Ta2WReS8 (Pmm2)

The starting structure is that of WS2 (P6_3/mmc), with 1/2 of the W replaced by Ta and 1/4 of the W replaced by Re in one ordered arrangement.

We optimised the atoms and lattice with plane-wave PBE+D3(BJ) in VASP, keeping the symmetry.

Computing times, on virtual CPUs of a shared server
Method | k-points | One run
PBE+D3(BJ) (VASP) | 11×3×6 | 3.2 min on 4 CPUs
One run is the wall time to compute the 12-atom cell from scratch, at fixed geometry with those k-points, plus any analysis of its bands, orbitals and charges, which differs between methods.

The density of states is a broadened average over interpolated bands, and can be 20% or more from the value at the Fermi level itself. The formation energy's elemental references include the S8 molecule. The k-mesh alone can make changes of about 3% in the density of states, so its trend here is hardly resolved.

Formation energy (eV/atom): PBE+D3(BJ) gives −1.028
Volume per atom (Å³): PBE+D3(BJ) gives 17.85
Density of states within 0.4 eV of E_F (states/eV per atom): PBE+D3(BJ) gives 0.22

It has no band gap in PBE+D3(BJ), and the states at the Fermi level are mainly Ta d, W d and S p.

data_Ta2WReS8
_symmetry_space_group_name_H-M 'Pmm2'
_symmetry_Int_Tables_number 25
_cell_length_a 3.206
_cell_length_b 12.013
_cell_length_c 5.56
_cell_angle_alpha 90
_cell_angle_beta 90
_cell_angle_gamma 90
loop_
_atom_site_label
_atom_site_fract_x
_atom_site_fract_y
_atom_site_fract_z
S1 0 0.3712 0.6749
S2 0.5 0.1318 0.8353
S3 0.5 0.3683 0.1609
S4 0 0.1297 0.3273
Ta1 0 0 0.6678
Ta2 0 0.5 0.3355
W1 0.5 0 0.1629
Re1 0.5 0.5 0.8369